Na3LiGa4S8 (P-4)

Na3LiGa4S8 was derived from NaBiS2 (Fdd2) by replacing Bi by Ga, then replacing 25% of the Na by Li in an ordered pattern.

Method
The geometry is from PBEsol (GPAW, 400 eV cutoff) under symmetry constraints. Single-point runs followed with the hybrid HSE06@PBE (GPAW). Values from the machine-learned potential PET-MAD-S 1.6 follow a separate relaxation.

Computing times, on virtual CPUs of a shared server
Method | k-points | One run
PBEsol (GPAW) | 4×4×3 | 3.4 min on 2 CPUs
HSE06@PBE (GPAW) | 2×2×2 | 3 min on 2 CPUs
PET-MAD-S 1.6 | n/a | 1 s on 1 CPU
One run is the wall time to compute the 16-atom cell from scratch, at fixed geometry with those k-points, plus any analysis of its bands, orbitals and charges, which differs between methods.

The formation energy's elemental references include the S8 molecule.

Structure
The crystal is tetragonal (P-4). Its primitive cell in POSCAR format:
Na3LiGa4S8
1.0
-4.3786 4.3786 0
-4.3786 -4.3786 0
0 0 9.3049
Li Na S Ga
1 3 8 4
Direct
0 0.5 0.4393
0.5 0 0.9393
0 0 0.2053
0.5 0.5 0.6733
0.701 0.263 0.3263
0.1965 0.7492 0.8115
0.8035 0.2508 0.8115
0.299 0.737 0.3263
0.763 0.799 0.5522
0.2492 0.3035 0.0671
0.7508 0.6965 0.0671
0.237 0.201 0.5522
0 0 0.686
0.5 0.5 0.1925
0.5 0 0.4393
0 0.5 0.9393

Properties
Property | Method and value
Band gap (eV) | PBEsol gives 2.64, HSE06@PBE gives 3.73
Formation energy (eV/atom) | PBEsol gives −0.968, PET-MAD-S 1.6 gives −1.160
Volume per atom (Å³) | PBEsol gives 22.30, PET-MAD-S 1.6 gives 22.35
Bulk modulus (GPa) | PET-MAD-S 1.6 gives 38
Harmonic-mean electron mass (m_e) | PBEsol gives 0.293
Harmonic-mean hole mass (m_e) | PBEsol gives 0.63

In PBEsol the gap is direct in this ordered cell; the valence edge is mainly S p; the conduction edge is mainly S s and Ga s.

Stability
At 0 K, PET-MAD-S 1.6 finds a vibration that is very soft or unstable.